AcLaTl2Te3Se (C2/m)

This crystal was derived from AcLaTl2Se4 (P2/m) by replacing 75% of the Se by Te in an ordered pattern, then rearranging the Te and Se atoms into a pattern of space group Cm.

How was it computed?
We optimised the atoms and lattice with plane-wave HSE06 in our DFT code, keeping the symmetry. For comparison we relaxed it with r2SCAN (our DFT code).

Computing times, on virtual CPUs of a shared Intel Xeon server
Method | k-points | One run
HSE06 (our DFT code) | 4×4×4 | 3.5 min on 16 CPUs
HSE06 (VASP) | 2×2×2 | not given
r2SCAN (our DFT code) | 4×4×4 | 1.9 min on 6 CPUs
B3LYP (our DFT code) | 2×2×2 | 81 s on 4 CPUs
One run is the wall time to compute the 16-atom cell from scratch, at fixed geometry with those k-points, plus any analysis of its bands, orbitals and charges, which differs between methods. Semilocal runs correct the energies, forces and stresses of HSE06 (VASP) for a coarse k-mesh, and a single run's time leaves them out.

Spin-orbit coupling is left out of the properties listed below, though the crystal holds Ac, Te and Tl.

Where are the atoms?
The crystal is monoclinic (C2/m). Its primitive cell in POSCAR format:
AcLaTl2Te3Se
1.0
-8.0977 -4.6719 -0.0264
8.0977 -4.6719 0.0264
-2.6717 4.6719 8.0793
Te Se La Tl Ac
6 2 2 4 2
Direct
0.2459 0.4814 0.7273
0.2541 0.0186 0.2727
0.7589 0.01 0.2688
0.2589 0.5099 0.2688
0.7411 0.49 0.7312
0.2412 0.9901 0.7312
0.7335 0.957 0.6904
0.7665 0.543 0.3096
0.9876 0.9876 0.5
0.5124 0.5124 0.5
0.9955 0.0008 0.9963
0.5045 0.4992 0.0037
0.498 0.998 0
0.002 0.502 0
0.9957 0.5004 0.4961
0.5043 0.9996 0.5039

What is known of its stability?
At 0 K, the machine-learned potential PET-OMat-S finds no imaginary vibration at the zone centre.

What does the calculation predict?
Band gap (eV): HSE06 gives 1.82, r2SCAN gives 1.62
Formation energy (eV/atom): HSE06 gives −1.399, r2SCAN gives −1.425
Volume per atom (Å³): HSE06 gives 38.25, r2SCAN gives 38.23

In HSE06 the gap is indirect; the valence edge is mainly Te p and Tl s; the conduction edge is mainly La d and Ac d. PBEsol in our DFT code disagrees on the band gap, giving 1.04 eV. The hybrid B3LYP in our DFT code disagrees on the band gap, giving 2.38 eV.